Relaxed structures from a DFT study of Sc on Si's site in Si3N4 (P31c)

They can include metastable forms and reference structures, such as a clean host or a free molecule. Learned potentials proposed many of the starting structures, and made any amorphous part.

A periodic cell (N48ScSi35, net moment 1 μB), relaxed in DD-RSH-CAM:
84
Lattice="3.8763 -6.7139 5.6197 -7.7525 0 5.6197 -3.8763 -6.7139 -5.6197" pbc="T T T"
N -3.854 -6.682 -4.013
N -2.662 -8.843 -2.645
N -6.343 -6.684 -2.585
N -2.643 -4.554 -2.619
N -1.653 -11.244 -1.445
N -8.783 -6.356 -1.262
N -1.161 -6.435 -1.315
N -4.901 -9.4 -1.202
Si -3.478 -8.347 -1.215
N -3.922 -6.675 -1.209
Si -5.535 -6.12 -1.159
Si -2.637 -5.532 -1.213
N -5.617 -4.386 -1.169
N -1.142 -2.62 -1.246
Si -6.162 -9.583 0.009
Si -0.893 -7.546 -0.031
Si -7.983 -7.26 -0.005
Si -2.286 -2.881 0.029
N -2.394 -8.516 0.133
Si -5.207 -3.259 0.064
N -6.336 -6.763 0.209
N -2.704 -4.556 0.211
Sc -2.883 -10.88 0.255
N -5.521 -9.018 1.535
N -8.773 -7.012 1.522
Si 0.242 -11.648 1.618
Si -10.307 -7.815 1.607
Si -5.523 -7.278 1.639
N -1.112 -6.951 1.58
N -5.026 -4.08 1.581
N -1.663 -2.279 1.553
Si -1.608 -0.527 1.639
N -1.23 -10.887 1.665
Si -2.6 -7.786 1.716
N -3.916 -6.679 1.681
Si -3.555 -4.991 1.661
N -3.842 -11.169 2.454
N 0.031 -4.477 2.458
N -7.744 -4.516 2.58
Si -4.1 -12.861 2.826
Si -5.197 -10.146 2.82
Si -7.998 -6.195 2.843
Si -0.192 -6.158 2.78
Si -6.181 -3.855 2.845
Si 1.615 -3.834 2.792
Si -1.284 -3.434 2.807
Si -2.245 -10.519 2.909
Si -9.073 -3.466 2.851
N -6.47 -11.304 3.002
N -2.667 -8.838 3.049
N 1.392 -6.825 2.979
N -6.348 -6.709 3.019
N -2.591 -4.569 3.028
N -6.533 -2.161 3.031
Si 2.276 -6.182 4.335
N -4.936 -9.387 4.355
N -3.834 -6.702 4.443
N -0.975 -6.348 4.36
Si -5.494 -6.203 4.423
Si -2.533 -5.567 4.445
N -5.563 -4.454 4.37
Si -6.467 -12.257 4.453
Si -3.523 -8.403 4.476
Si -7.412 -1.711 4.453
N -3.852 -2.233 5.292
N 0.02 -8.939 5.357
N -7.117 -8.22 5.391
Si -0.217 -7.263 5.629
Si -5.197 -3.284 5.602
Si -6.062 -9.568 5.654
N -6.249 -7.061 5.742
N -6.624 -11.182 5.795
N 1.417 -6.658 5.823
N -2.636 -4.56 5.836
N -6.455 -2.104 5.811
N -2.581 -8.785 5.854
N -5.016 -4.101 7.106
N -5.407 -9.09 7.178
N -1.019 -6.995 7.163
Si -2.545 -7.825 7.287
Si -5.469 -7.38 7.266
N -3.867 -6.705 7.272
Si -3.551 -5.004 7.255
N -3.848 -6.738 10.054

A periodic cell (N48ScSi35, charge -1), relaxed in DD-RSH-CAM:
84
Lattice="3.8763 -6.7139 5.6197 -7.7525 0 5.6197 -3.8763 -6.7139 -5.6197" pbc="T T T"
N -3.858 -6.748 -3.976
N -2.687 -8.893 -2.598
N -6.342 -6.69 -2.581
N -2.564 -4.62 -2.597
N -5.046 -9.333 -1.292
N -8.798 -6.386 -1.251
N -1.019 -6.368 -1.262
N -1.153 -2.633 -1.27
Si -3.582 -8.394 -1.168
N -3.89 -6.676 -1.201
Si -5.518 -6.118 -1.155
Si -2.554 -5.58 -1.158
N -5.642 -4.392 -1.179
Sc -1.272 -10.084 -0.057
Si -6.174 -9.588 0.001
Si -7.978 -7.257 0.013
Si -0.182 -7.205 0.007
Si -5.234 -3.258 0.036
Si -2.309 -2.881 0.008
N -2.745 -8.727 0.231
N -6.331 -6.751 0.225
N -2.692 -4.562 0.22
N -5.579 -9.023 1.548
N -1.052 -7.011 1.518
N -1.687 -2.314 1.537
Si -2.59 -7.82 1.627
N -8.777 -7.023 1.55
N -5.025 -4.066 1.556
Si -1.627 -0.572 1.646
Si 0.305 -11.753 1.702
Si -10.303 -7.862 1.65
Si -5.512 -7.285 1.658
N -3.901 -6.679 1.681
Si -3.569 -4.999 1.655
N -1.147 -10.939 1.764
N -3.878 -11.187 2.527
N -7.732 -4.474 2.504
N -0.031 -4.513 2.453
Si 1.542 -3.879 2.733
Si -4.104 -12.862 2.832
Si -5.218 -10.155 2.818
Si -7.974 -6.152 2.828
Si -0.239 -6.201 2.804
Si -6.173 -3.818 2.81
Si -1.344 -3.451 2.804
Si -9.075 -3.439 2.805
Si -2.311 -10.54 2.884
N -6.498 -11.319 3.018
N -2.67 -8.837 3.031
N 1.345 -6.868 3.009
N -6.327 -6.668 3.041
N -2.626 -4.6 3.031
N -6.554 -2.139 3.022
N 2.19 -4.614 4.084
N -5.541 -4.38 4.322
N -4.981 -9.363 4.351
N -1.031 -6.405 4.354
Si 2.22 -6.251 4.366
Si -6.48 -12.303 4.451
Si -3.544 -8.405 4.453
N -3.872 -6.705 4.47
Si -5.495 -6.109 4.462
Si -2.557 -5.583 4.457
Si -7.429 -1.721 4.457
N -7.573 -8.777 5.213
N -0.006 -8.95 5.336
N -3.864 -2.218 5.306
Si -6.157 -9.572 5.605
Si -0.226 -7.266 5.634
Si -5.2 -3.259 5.591
N -6.675 -11.25 5.814
N -2.61 -8.786 5.847
N 1.429 -6.771 5.82
N -2.678 -4.56 5.833
N -6.479 -2.114 5.827
N -6.306 -6.614 5.881
N -5.503 -9.041 7.128
N -5.034 -4.077 7.095
Si -5.51 -7.305 7.245
N -1.029 -7.005 7.169
Si -2.565 -7.814 7.275
N -3.885 -6.698 7.283
Si -3.577 -4.996 7.261
N -3.879 -6.758 10.066

A periodic cell (N48ScSi35, charge -2, net moment 1 μB), relaxed in DD-RSH-CAM:
84
Lattice="3.8763 -6.7139 5.6197 -7.7525 0 5.6197 -3.8763 -6.7139 -5.6197" pbc="T T T"
N -3.878 -6.749 -3.98
N -2.726 -8.878 -2.637
N -6.348 -6.694 -2.57
N -2.551 -4.659 -2.618
N -5.045 -9.342 -1.293
N -8.79 -6.377 -1.251
N -1.021 -6.381 -1.254
N -1.159 -2.645 -1.271
Si -3.566 -8.411 -1.163
N -3.894 -6.686 -1.194
Si -2.558 -5.59 -1.169
Si -5.52 -6.12 -1.148
N -5.688 -4.399 -1.134
Sc -1.22 -10.226 -0.046
Si -6.173 -9.587 0
Si -7.977 -7.251 0.011
Si -0.19 -7.238 0.015
Si -2.322 -2.881 0.003
Si -5.251 -3.257 0.051
N -2.728 -8.762 0.226
N -6.33 -6.757 0.235
N -2.701 -4.566 0.212
N -8.781 -7.026 1.545
N -1.046 -7.026 1.53
N -1.71 -2.312 1.534
N -5.588 -9.022 1.551
Si -10.321 -7.847 1.631
Si -2.582 -7.845 1.613
N -5.026 -4.07 1.563
Si -1.645 -0.568 1.647
Si 0.265 -11.753 1.668
Si -5.51 -7.287 1.666
N -3.897 -6.689 1.678
Si -3.57 -5.008 1.651
N -1.09 -10.836 1.895
N -0.06 -4.514 2.415
N -3.872 -11.176 2.536
N -7.735 -4.479 2.501
Si 1.507 -3.847 2.661
Si -4.102 -12.853 2.833
Si -5.217 -10.149 2.826
Si -7.987 -6.156 2.833
Si -0.22 -6.206 2.813
Si -6.182 -3.823 2.806
Si -9.091 -3.453 2.802
Si -1.357 -3.45 2.797
Si -2.309 -10.513 2.924
N -6.496 -11.313 3.019
N -2.692 -8.818 3.046
N -6.333 -6.668 3.047
N -2.642 -4.594 3.033
N -6.558 -2.145 3.016
N 1.359 -6.849 3.067
N 2.179 -4.562 3.967
N -5.552 -4.379 4.316
N -4.984 -9.348 4.353
N -1.041 -6.397 4.356
Si -7.442 -1.713 4.443
Si -6.475 -12.295 4.462
Si -3.557 -8.388 4.461
N -3.884 -6.691 4.479
Si -5.511 -6.109 4.479
Si 2.265 -6.134 4.464
Si -2.564 -5.576 4.457
N -7.573 -8.797 5.212
N -0.024 -8.957 5.334
N -3.86 -2.209 5.285
Si -6.153 -9.561 5.618
Si -0.24 -7.268 5.633
Si -5.2 -3.243 5.564
N -6.62 -11.239 5.826
N 1.394 -6.769 5.843
N -2.679 -4.555 5.836
N -6.481 -2.104 5.808
N -2.62 -8.774 5.855
N -6.316 -6.619 5.899
N -5.505 -9.029 7.147
N -5.038 -4.058 7.054
N -1.039 -6.999 7.175
Si -2.577 -7.801 7.282
Si -5.526 -7.29 7.292
N -3.894 -6.685 7.286
Si -3.591 -4.982 7.267
N -3.859 -6.756 10.048

A periodic cell (N48ScSi35, charge -3), relaxed in DD-RSH-CAM:
84
Lattice="3.8763 -6.7139 5.6197 -7.7525 0 5.6197 -3.8763 -6.7139 -5.6197" pbc="T T T"
N -3.745 -6.726 -3.988
Si -5.108 -7.595 -3.275
N -2.55 -8.914 -2.636
N -2.573 -4.562 -2.615
N -6.33 -6.623 -2.504
Si -3.797 -8.3 -1.44
N -8.785 -6.386 -1.278
N -1.021 -6.323 -1.286
N -1.141 -2.609 -1.267
Si -2.549 -5.496 -1.155
N -5.696 -4.302 -1.189
N -3.9 -6.497 -1.11
Si -5.524 -6.007 -1.1
Sc -1.42 -10.019 -0.127
Si -6.16 -9.672 0.015
Si -7.947 -7.258 -0.025
Si -0.215 -7.207 -0.024
Si -5.24 -3.201 0.024
Si -2.308 -2.784 0.042
N -2.85 -8.616 0.072
N -6.33 -6.715 0.241
N -2.661 -4.491 0.23
Si -2.65 -7.809 1.517
N -8.711 -7.017 1.519
N -1.082 -7.02 1.484
N -5.034 -4.045 1.53
N -5.61 -9.028 1.551
Si -10.217 -7.858 1.633
Si -3.576 -4.987 1.618
N -1.706 -2.382 1.602
Si 0.298 -11.736 1.668
N -1.14 -10.871 1.72
Si -5.527 -7.286 1.651
N -3.936 -6.658 1.677
N -0.015 -4.557 2.426
N -3.885 -11.176 2.496
N -7.735 -4.448 2.488
Si 1.555 -3.891 2.711
Si -4.067 -12.861 2.8
Si -2.318 -10.514 2.838
Si -5.228 -10.159 2.808
Si -0.247 -6.237 2.787
Si -7.972 -6.127 2.808
Si -6.176 -3.801 2.788
Si -1.353 -3.555 2.829
Si -9.081 -3.406 2.801
N -6.505 -11.323 3.005
N -2.723 -8.818 2.96
N 1.342 -6.875 2.975
N -6.338 -6.659 3.033
N -2.655 -4.663 3.017
N -6.551 -2.127 3.001
N 2.235 -4.629 4.039
N -5.003 -9.36 4.335
N -1.06 -6.435 4.327
N -5.541 -4.375 4.296
Si -6.476 -12.306 4.442
Si -3.562 -8.405 4.415
Si 2.197 -6.267 4.393
Si -5.51 -6.106 4.448
Si -2.57 -5.621 4.446
N -1.131 -2.905 4.418
Si -7.419 -1.696 4.449
N -3.903 -6.718 4.461
N -7.614 -8.79 5.204
N -0.018 -8.921 5.33
N -3.829 -2.231 5.291
Si -6.19 -9.575 5.589
Si -0.16 -7.218 5.626
Si -5.179 -3.26 5.566
N -6.636 -11.252 5.799
N -2.635 -8.763 5.826
N 1.425 -6.765 5.772
N -2.724 -4.618 5.839
N -6.434 -2.096 5.791
N -6.328 -6.625 5.851
N -5.513 -9.035 7.102
N -5.044 -4.105 7.053
Si -5.527 -7.304 7.223
N -1.026 -6.995 7.158
Si -2.56 -7.795 7.254
N -3.902 -6.711 7.275
Si -3.603 -5.019 7.266
N -3.868 -6.749 10.04

A periodic cell (N48ScSi35, charge -4, net moment 1 μB), relaxed in DD-RSH-CAM:
84
Lattice="3.8763 -6.7139 5.6197 -7.7525 0 5.6197 -3.8763 -6.7139 -5.6197" pbc="T T T"
Si -5.44 -6.936 -3.967
N -3.691 -6.811 -4.009
N -2.646 -8.897 -2.593
N -2.577 -4.602 -2.587
N -6.425 -6.84 -2.48
N -1.683 -11.289 -1.442
N -5.015 -9.324 -1.28
N -8.803 -6.41 -1.253
N -1.026 -6.358 -1.257
N -5.604 -4.344 -1.274
N -1.151 -2.614 -1.261
Si -3.554 -8.358 -1.187
N -3.904 -6.641 -1.233
Si -5.536 -6.069 -1.206
Si -2.567 -5.551 -1.155
Si -6.132 -9.573 0.013
Si -7.933 -7.251 -0.005
Si -0.226 -7.238 0.021
Si -5.266 -3.255 -0.019
Si -2.304 -2.798 0.056
N -2.725 -8.642 0.196
N -6.308 -6.703 0.229
N -2.678 -4.52 0.224
Sc -1.279 -10.152 0.286
N -1.065 -6.979 1.539
N -5.045 -4.056 1.53
N -1.667 -2.229 1.548
N -5.57 -8.997 1.564
Si -10.224 -7.911 1.647
N -8.695 -7.068 1.555
Si -3.563 -4.977 1.642
N -1.395 -11.849 1.725
Si 0.297 -11.764 1.684
Si -2.58 -7.875 1.667
Si -5.485 -7.251 1.656
N -3.887 -6.645 1.68
N -3.847 -11.169 2.535
N -7.746 -4.461 2.516
N -0.02 -4.477 2.479
Si -2.15 -10.446 2.636
Si -4.081 -12.842 2.847
Si -7.972 -6.15 2.836
Si -0.243 -6.164 2.803
Si 1.571 -3.871 2.811
Si -6.18 -3.805 2.797
Si -9.104 -3.422 2.82
Si -1.342 -3.38 2.779
Si -5.154 -10.131 2.851
N -6.467 -11.312 3.016
N 1.354 -6.809 2.989
N -6.319 -6.641 3.044
N -2.626 -4.56 3.029
N -6.553 -2.128 3.026
N -2.863 -8.741 3.098
N -5.542 -4.36 4.317
Si -6.464 -12.305 4.446
N -5.05 -9.346 4.407
N -1.042 -6.386 4.353
Si 2.219 -6.215 4.371
Si -2.565 -5.558 4.448
Si -3.632 -8.37 4.507
N -3.904 -6.645 4.535
Si -5.516 -6.085 4.476
Si -7.424 -1.711 4.472
N -7.632 -8.8 5.237
N -0.036 -8.949 5.336
N -3.83 -2.222 5.311
Si -0.234 -7.27 5.627
Si -5.165 -3.265 5.598
Si -6.233 -9.592 5.653
N 1.417 -6.861 5.739
N -6.602 -11.29 5.81
N -2.662 -4.542 5.837
N -6.436 -2.138 5.808
N -2.641 -8.777 5.864
N -6.335 -6.613 5.876
N -5.499 -9.019 7.143
N -5.019 -4.076 7.119
Si -5.519 -7.287 7.239
N -1.036 -6.982 7.165
Si -2.56 -7.801 7.278
N -3.884 -6.684 7.289
Si -3.551 -4.983 7.274
N -3.877 -6.75 10.05

A periodic cell (N48ScSi35, charge -5), relaxed in DD-RSH-CAM:
84
Lattice="3.8763 -6.7139 5.6197 -7.7525 0 5.6197 -3.8763 -6.7139 -5.6197" pbc="T T T"
Si -5.451 -6.929 -3.995
N -3.711 -6.879 -3.995
Si -3.512 -5.2 -3.925
N -2.627 -8.911 -2.575
N -2.593 -4.652 -2.577
N -6.401 -6.784 -2.51
N -1.666 -11.286 -1.444
N -5.02 -9.309 -1.296
N -1.063 -6.405 -1.262
N -5.614 -4.324 -1.266
Si -3.561 -8.365 -1.178
N -3.918 -6.651 -1.23
N -8.789 -6.355 -1.243
Si -5.536 -6.049 -1.199
N -1.133 -2.645 -1.222
Si -2.578 -5.581 -1.133
Si -6.133 -9.559 0.004
Si -7.936 -7.23 -0.002
Si -5.282 -3.22 -0.01
Si -0.227 -7.189 0.065
Si -2.306 -2.809 0.063
N -2.759 -8.666 0.22
N -6.31 -6.691 0.229
N -2.681 -4.527 0.221
Sc -1.327 -10.133 0.26
N -5.043 -4.057 1.523
N -1.674 -2.213 1.543
N -5.579 -8.997 1.557
N -8.712 -7.056 1.557
N -1.098 -6.986 1.567
Si -3.562 -4.992 1.645
N -1.295 -11.713 1.732
Si -10.21 -7.951 1.656
Si -5.473 -7.255 1.662
N -3.883 -6.657 1.662
Si -2.584 -7.957 1.763
N -3.822 -11.185 2.427
N -0.005 -4.471 2.466
N -7.74 -4.484 2.555
Si -2.231 -10.354 2.719
Si -4.079 -12.827 2.827
Si -5.136 -10.173 2.816
Si -0.167 -6.189 2.767
Si 1.587 -3.893 2.788
Si -6.177 -3.787 2.791
Si -1.326 -3.376 2.763
N 1.435 -6.819 2.868
Si -7.965 -6.171 2.859
Si -9.111 -3.47 2.878
N -6.462 -11.337 2.981
N -2.61 -4.523 3
N -6.539 -2.116 3.038
N -6.319 -6.666 3.055
N -3.033 -8.733 3.231
N -1.001 -6.363 4.332
Si 2.23 -6.245 4.272
N -5.534 -4.317 4.293
Si -6.478 -12.266 4.445
N -5.039 -9.647 4.408
Si -2.537 -5.531 4.41
N -3.896 -6.52 4.465
Si -5.524 -6.045 4.486
Si -7.42 -1.711 4.47
Si -3.933 -8.311 4.767
N -0.024 -8.938 5.325
N -3.828 -2.194 5.296
N -7.614 -8.789 5.361
Si -0.219 -7.251 5.605
Si -5.154 -3.257 5.58
Si -6.163 -9.577 5.669
N 1.435 -6.812 5.718
N -2.631 -4.519 5.818
N -6.428 -2.134 5.81
N -6.696 -11.278 5.85
N -2.635 -8.776 5.905
N -6.46 -6.388 5.881
Si -5.378 -7.426 6.877
N -4.991 -4.054 7.104
N -0.995 -6.993 7.165
Si -3.536 -4.997 7.238
N -5.609 -9.143 7.256
Si -2.53 -7.789 7.285
N -3.825 -6.671 7.288
N -3.86 -6.751 10.057

A periodic cell (N48ScSi35, net moment 1 μB), relaxed in DD-RSH-CAM:
84
Lattice="3.8763 -6.7139 5.6197 -7.7525 0 5.6197 -3.8763 -6.7139 -5.6197" pbc="T T T"
N -3.859 -6.748 -3.975
N -2.675 -8.897 -2.594
N -6.34 -6.688 -2.581
N -2.565 -4.623 -2.594
N -5.045 -9.338 -1.295
N -8.798 -6.385 -1.252
N -1.019 -6.373 -1.267
N -1.154 -2.632 -1.262
Si -3.588 -8.396 -1.175
N -3.893 -6.682 -1.2
Si -5.522 -6.121 -1.152
Si -2.57 -5.581 -1.157
N -5.637 -4.394 -1.18
Sc -1.338 -10.128 -0.055
Si -6.176 -9.588 -0.004
Si -7.98 -7.258 0.012
Si -0.183 -7.088 0.037
Si -5.236 -3.259 0.036
Si -2.312 -2.883 0.014
N -2.742 -8.727 0.225
N -6.334 -6.748 0.229
N -2.687 -4.569 0.222
N -5.576 -9.024 1.543
N -8.78 -7.02 1.549
N -1.04 -7.03 1.528
N -1.687 -2.316 1.538
Si -10.302 -7.864 1.649
Si -2.602 -7.828 1.628
N -5.028 -4.069 1.554
Si -1.628 -0.577 1.649
Si 0.306 -11.76 1.708
Si -5.514 -7.288 1.655
N -3.901 -6.682 1.681
Si -3.572 -5 1.656
N -1.139 -10.922 1.763
N -0.035 -4.521 2.45
N -3.875 -11.189 2.53
N -7.733 -4.47 2.502
Si 1.537 -3.882 2.719
Si -4.102 -12.869 2.831
Si -5.218 -10.162 2.801
Si -0.235 -6.201 2.827
Si -7.973 -6.147 2.814
Si -6.172 -3.81 2.806
Si -1.35 -3.455 2.802
Si -9.075 -3.443 2.829
Si -2.311 -10.542 2.892
N -6.507 -11.31 3.021
N -2.675 -8.839 3.031
N 1.346 -6.874 3.01
N -2.625 -4.608 3.03
N -6.562 -2.137 3.019
N -6.337 -6.688 3.051
N 2.188 -4.624 4.074
N -5.003 -9.347 4.338
N -5.542 -4.375 4.315
Si -6.478 -12.313 4.44
N -1.033 -6.409 4.361
Si 2.222 -6.266 4.368
Si -3.539 -8.393 4.45
N -3.874 -6.701 4.469
Si -5.487 -6.096 4.452
Si -2.556 -5.581 4.46
Si -7.427 -1.723 4.461
N -0.008 -8.953 5.339
N -7.559 -8.758 5.3
N -3.865 -2.217 5.305
Si -6.073 -9.629 5.632
Si -0.225 -7.269 5.639
Si -5.199 -3.258 5.588
N -6.67 -11.253 5.812
N -2.621 -8.791 5.846
N 1.43 -6.768 5.823
N -2.675 -4.56 5.835
N -6.479 -2.116 5.829
N -6.301 -6.588 5.881
N -5.524 -9.042 7.139
N -5.035 -4.081 7.091
Si -5.507 -7.291 7.247
N -1.031 -7.006 7.169
Si -2.564 -7.813 7.274
N -3.886 -6.699 7.281
Si -3.578 -4.995 7.256
N -3.878 -6.76 10.067
